Computed properties of Hf2Ga3 (Cmcm)

Hf2Ga3 was modelled from Hf2B3 (Cmcm; itself a constructed crystal) by replacing B by Ga.

We optimised the atoms and lattice with plane-wave r2SCAN in VASP, keeping the symmetry. For comparison we relaxed it with the machine-learned potential PET-OMat-S.

Computing times, on virtual CPUs of a shared AMD EPYC server
Method | k-points | One run
r2SCAN (VASP) | 8×7×7 | 4 min on 8 CPUs
r2SCAN+rVV10 (VASP) | 8×7×7 | 3.6 min on 16 CPUs
MS-PBEl (VASP) | 8×7×7 | 2.6 min on 12 CPUs
PET-OMat-S | n/a | under 1 s on 1 CPU
One run is the wall time to compute the 10-atom cell from scratch, at fixed geometry with those k-points, plus any analysis of its bands, orbitals and charges, which differs between methods.

The cell's proportions changed by 24% as it relaxed. Relaxed with PBEsol (GPAW) in place of PBEsol (VASP), this cell has proportions that differ by 9%, so its geometry is uncertain. Optical values are for the mean permittivity over polarisations, from direct transitions, broadened by 0.1 eV or more, and lack excitons, local fields and phonons. They have a k-mesh of their own (12×10×10), which can leave them a few per cent off. Free electrons have Gaussian fillings of 0.2 eV here, and an assumed damping of 0.1 eV. In tests on known metals, the reflectance of orange or red light was typically 5 points off, but up to 30 in coloured ones such as copper and gold. In tests on known crystals, the index and extinction at 193 nm were typically 0.1 off, and at times 0.6. The density of states is a broadened average over interpolated bands, and can be 20% or more from the value at the Fermi level itself.

The crystal is orthorhombic (Cmcm). Its primitive cell in extended XYZ format, in Å:
10
Lattice="0 0 -3.949 -3.65 0 0 -1.825 12.2562 0" pbc="T T T"
Ga -3.65 9.306 -2.962
Ga -1.825 2.95 -0.987
Ga -3.65 11.64 -2.962
Ga -1.825 0.616 -0.987
Ga -1.825 4.353 -2.962
Ga -3.65 7.903 -0.987
Hf -3.65 1.795 -2.962
Hf -1.825 10.461 -0.987
Hf -1.825 7.101 -2.962
Hf -3.65 5.155 -0.987

Property | r2SCAN | PET-OMat-S
Formation energy (eV/atom) | −0.467 | −0.373
Volume per atom (Å³) | 17.67 | 18.03
Reflectance at 589 nm (%) | 48.2 | n/a
Refractive index at 589 nm | 3.68 | n/a
Extinction coefficient at 193 nm | 2.75 | n/a
Density of states at E_F (states/eV per atom) | 0.37 | n/a

It has no band gap in r2SCAN, and the states at the Fermi level are mainly Hf d.

A sample of this composition has been made, with a cell that fits Fdd2 (Voznyak et al., 2011).

At 0 K, PET-OMat-S finds a vibration that is very soft or unstable.